Relaxed structures: Mg3Au2Zn

Films of Mg3Au2Zn were cut with (110) or (101) faces. Each has the bulk's composition, and bare surfaces. Indices refer to the conventional cell of the ordered crystal (P4/mmm). On the cubic axes of the simpler crystal in which Zn and Au aren't told apart, (110) is of the type {110} and (101) is of the type {310}. The in-plane lattice was held at the bulk's, and all atoms relaxed.

Mg3Au2Zn (P4/mmm), relaxed in PBEsol:
{"group": "P4/mmm", "cell": {"a": 3.311, "c": 9.453}, "sites": [["Au", "2h", 0.5, 0.5, 0.1694], ["Mg", "1a", 0, 0, 0], ["Mg", "2g", 0, 0, 0.3307], ["Zn", "1d", 0.5, 0.5, 0.5]]}

The (110) surface of Mg3Au2Zn (P4/mmm), 11.7 Å film, relaxed in r2SCAN:
30
Lattice="9.5852 0 0 0 4.6743 0 0 0 22.3662" pbc="T T F"
Mg 3.173 2.337 6.436
Mg 6.412 2.337 6.436
Zn 4.793 0 6.514
Mg 0 2.337 6.505
Au 1.629 0 6.62
Au 7.956 0 6.62
Au 1.64 2.337 8.825
Zn 4.793 2.337 8.803
Au 7.945 2.337 8.825
Mg 0 0 8.894
Mg 3.192 0 8.874
Mg 6.393 0 8.874
Au 1.641 0 11.183
Zn 4.793 0 11.183
Au 7.945 0 11.183
Mg 0 2.337 11.183
Mg 3.176 2.337 11.183
Mg 6.409 2.337 11.183
Mg 0 0 13.472
Mg 3.192 0 13.492
Mg 6.393 0 13.492
Au 1.64 2.337 13.542
Au 7.945 2.337 13.542
Zn 4.793 2.337 13.563
Au 1.629 0 15.746
Au 7.956 0 15.746
Zn 4.793 0 15.852
Mg 0 2.337 15.862
Mg 3.173 2.337 15.93
Mg 6.412 2.337 15.93

The (110) surface of Mg3Au2Zn (P4/mmm), 11.7 Å film, relaxed in PBEsol:
30
Lattice="9.4525 0 0 0 4.6831 0 0 0 22.3662" pbc="T T F"
Mg 3.13 2.342 6.408
Mg 6.323 2.342 6.408
Zn 4.726 0 6.494
Mg 0 2.342 6.467
Au 1.599 0 6.614
Au 7.853 0 6.614
Au 1.615 2.342 8.803
Zn 4.726 2.342 8.798
Au 7.838 2.342 8.803
Mg 0 0 8.887
Mg 3.147 0 8.87
Mg 6.305 0 8.87
Au 1.601 0 11.183
Zn 4.726 0 11.183
Au 7.852 0 11.183
Mg 0 2.342 11.183
Mg 3.128 2.342 11.183
Mg 6.325 2.342 11.183
Mg 0 0 13.479
Mg 3.147 0 13.496
Mg 6.305 0 13.496
Au 1.615 2.342 13.563
Zn 4.726 2.342 13.568
Au 7.838 2.342 13.563
Au 1.599 0 15.753
Au 7.853 0 15.753
Zn 4.726 0 15.873
Mg 0 2.342 15.899
Mg 3.13 2.342 15.958
Mg 6.323 2.342 15.958

The (101) surface of Mg3Au2Zn (P4/mmm), 9.4 Å film, relaxed in r2SCAN:
18
Lattice="10.1389 0 0 0 3.3053 0 0 0 21.3173" pbc="T T F"
Mg 5.847 0 6.629
Au 1.03 1.653 6.681
Zn 3.651 1.653 7.169
Mg 9.1 0 7.541
Au 7.047 1.653 8.462
Mg 1.859 0 8.651
Mg 4.882 0 9.483
Au 10.019 1.653 9.815
Mg 7.922 0 10.659
Zn 2.853 1.653 10.659
Au 5.825 1.653 11.502
Mg 0.823 0 11.834
Mg 3.847 0 12.666
Au 8.798 1.653 12.856
Mg 6.745 0 13.776
Zn 2.055 1.653 14.149
Au 4.675 1.653 14.636
Mg 9.998 0 14.688

The (101) surface of Mg3Au2Zn (P4/mmm), 9.4 Å film, relaxed in PBEsol:
18
Lattice="10.0157 0 0 0 3.3115 0 0 0 21.3173" pbc="T T F"
Mg 5.813 0 6.623
Au 1.028 1.656 6.686
Zn 3.621 1.656 7.129
Mg 8.998 0 7.548
Au 6.964 1.656 8.496
Mg 1.856 0 8.643
Mg 4.832 0 9.48
Au 9.91 1.656 9.801
Mg 7.826 0 10.659
Zn 2.818 1.656 10.659
Au 5.742 1.656 11.516
Mg 0.804 0 11.837
Mg 3.781 0 12.674
Au 8.688 1.656 12.821
Mg 6.654 0 13.769
Zn 2.015 1.656 14.189
Au 4.608 1.656 14.631
Mg 9.839 0 14.694
